Tetragonal Ba3SrF4Cl4 from first principles

Ba3SrF4Cl4 was built from SrFCl (P4/nmm) by replacing 75% of the Sr by Ba in an ordered pattern.

How was it computed?
PBE: plane-wave DFT (VASP), gave the structure
SevenNet-l3i5: machine-learned potential, relaxed for itself

Computing times, on virtual CPUs of a shared server
Method | k-points | One run
PBE (VASP) | 4×4×4 | 5.9 min on 1 CPU
SevenNet-l3i5 | n/a | under 1 s on 1 CPU
One run is the wall time to compute the 12-atom cell from scratch, at fixed geometry with those k-points, plus any analysis of its bands, orbitals and charges, which differs between methods.

What does the calculation predict?
Property | PBE | SevenNet-l3i5
Band gap (eV) | 5.51 | n/a
Formation energy (eV/atom) | −3.285 | −3.298
Volume per atom (Å³) | 23.10 | 23.40
Mean static permittivity | 10.9 | n/a
Bulk modulus (GPa) | 42 | 39
Harmonic-mean electron mass (m_e) | 0.592 | n/a
Harmonic-mean hole mass (m_e) | 1.80 | n/a
Mean electronic permittivity | 2.91 | n/a
Shear modulus (GPa) | 18 | 16
Debye temperature from elasticity (K) | 240 | 225

In PBE the gap is direct in this ordered cell; the valence edge is mainly Cl p; the conduction edge is mainly Ba d. GLLB-SC in the program GPAW has no result, as it didn't converge within the allowed steps.

What is known of its stability?
At 0 K, PBE finds no imaginary vibration at the zone centre. Its PBE energy of mixing from SrFCl and BaFCl in the P4/nmm structure is +7 meV/atom.

Where are the atoms?
data_Ba3SrF4Cl4
_symmetry_space_group_name_H-M 'I4mm'
_symmetry_Int_Tables_number 107
_cell_length_a 6.182
_cell_length_b 6.182
_cell_length_c 14.506
_cell_angle_alpha 90
_cell_angle_beta 90
_cell_angle_gamma 90
loop_
_atom_site_label
_atom_site_fract_x
_atom_site_fract_y
_atom_site_fract_z
F1 0.2436 0.2436 0.2526
Cl1 0 0 0.0737
Cl2 0 0 0.5689
Cl3 0 0.5 0.4255
Ba1 0 0.5 0.1475
Ba2 0 0 0.855
Sr1 0 0 0.3457